Relaxed structures: BiFeO3

In BiFeO3, one Bi atom in 6 was replaced by Si, Ge or Pb. All runs used one cell of 30 atoms, in which the atoms and the lattice relaxed.

Si substituting for Bi in BiFeO3 (R3c), 1 in 6, spin-polarized, relaxed in PBE (VASP):
30
Lattice="-5.497 0 0 2.7485 -4.7605 0 0 0 14.0065" pbc="T T T"
Fe 0 -3.174 0.78
O 1.242 -4.358 1.687
O -1.647 -3.657 1.687
O 0.405 -1.506 1.687
Bi -2.748 -1.587 2.319
Fe 0 0 3.157
O -3.331 -3.06 4.006
O -1.181 -1.354 4.006
O -3.733 -0.346 4.006
Bi 0 -3.174 4.802
Fe -2.748 -1.587 5.599
O -2.063 -3.273 6.449
O -4.552 -1.337 6.449
O -1.63 -0.15 6.449
Si 0 0 7.317
Fe 0 -3.174 7.655
O -1.326 -4.432 8.487
O 1.753 -3.692 8.487
O -0.427 -1.396 8.487
Bi -2.748 -1.587 9.166
Fe 0 0 10.092
O -2.329 -3.09 10.941
O -4.26 -1.199 10.941
O -1.657 -0.472 10.941
Bi 0 -3.174 11.631
Fe -2.748 -1.587 12.377
O -0.399 -4.692 13.325
O 1.514 -2.76 13.325
O -1.115 -2.069 13.325
Bi 0 0 13.985
